Computed properties of RbBaCl3 (P4/mbm)

This crystal was derived from CsSrCl3 (P4/mbm) by replacing Cs by Rb, then replacing Sr by Ba.

Structure relaxed by HSE06 in the program VASP. Also run on that structure: rSCAN (Quantum ESPRESSO). Relaxed separately: r2SCAN (VASP) and the machine-learned potential PET-OMAD-S.

Computing times, on virtual CPUs of a shared Intel Xeon server
Method | k-points | One run
HSE06 (VASP) | 2×2×3 | not given
r2SCAN (VASP) | 3×3×4 | not given
rSCAN (Quantum ESPRESSO) | 3×3×4 | 4.9 min on 2 CPUs
PBE0 (Quantum ESPRESSO) | 2×2×2 | 4 min on 6 CPUs
HSE06+BSE (VASP) | 3×3×4 | not given
PET-OMAD-S | n/a | under 1 s on 1 CPU
One run is the wall time to compute the 10-atom cell from scratch, at fixed geometry with those k-points, plus any analysis of its bands, orbitals and charges, which differs between methods. Semilocal runs correct the energies, forces and stresses of HSE06 (VASP) for a coarse k-mesh, and a single run's time leaves them out. The time of a method with +BSE in its name includes its semilocal bands and screening, but not the run whose gap it borrows.

A machine-learned potential finds that this structure, once disturbed, distorts and gains at least 35 meV per atom. The HSE06 k-mesh is coarse, which can put its gap about 0.05 eV off.

data_RbBaCl3
_symmetry_space_group_name_H-M 'P4/mbm'
_symmetry_Int_Tables_number 127
_cell_length_a 8.102
_cell_length_b 8.102
_cell_length_c 5.991
_cell_angle_alpha 90
_cell_angle_beta 90
_cell_angle_gamma 90
loop_
_atom_site_label
_atom_site_fract_x
_atom_site_fract_y
_atom_site_fract_z
Cl1 0 0 0.5
Cl2 0.3385 0.1615 0
Ba1 0 0 0
Rb1 0 0.5 0.5

Rb has 8 Cl at 3.52 to 4.05 Å; Ba has 6 Cl at 3.00 to 3.04 Å.

Property | HSE06 | r2SCAN | PET-OMAD-S | rSCAN
Band gap (eV) | 5.89 | 5.23 | n/a | 5.12
Formation energy (eV/atom) | −2.409 | −2.555 | −2.267 | n/a
Volume per atom (Å³) | 39.33 | 38.83 | 37.69 | n/a
Bulk modulus (GPa) | n/a | n/a | 19 | n/a
Harmonic-mean electron mass (m_e) | 0.469 | 0.473 | n/a | 0.464
Highest TO phonon at Γ (cm⁻¹) | n/a | n/a | 219 | n/a

In HSE06 the gap is direct; the valence edge is mainly Cl p; the conduction edge is mainly Cl s and Rb s. Excitons were added by the Bethe-Salpeter equation (HSE06+BSE, in VASP), on PBEsol bands moved rigidly to the gap of HSE06. The equation's k-mesh and limited bands can put its refractive index 5% off, or 10% near the absorption edge. HSE06's gap is often 1 to 3 eV too narrow in a wide-gap crystal, and about 1 eV in a thin film, which puts the excitons too low by as much, and an index up to 15% too high. In HSE06+BSE, the mean refractive index at 589 nm is 1.73.

At 0 K, PBEsol in the program GPAW finds it unstable, with imaginary vibration at the zone centre (down to 48i cm⁻¹).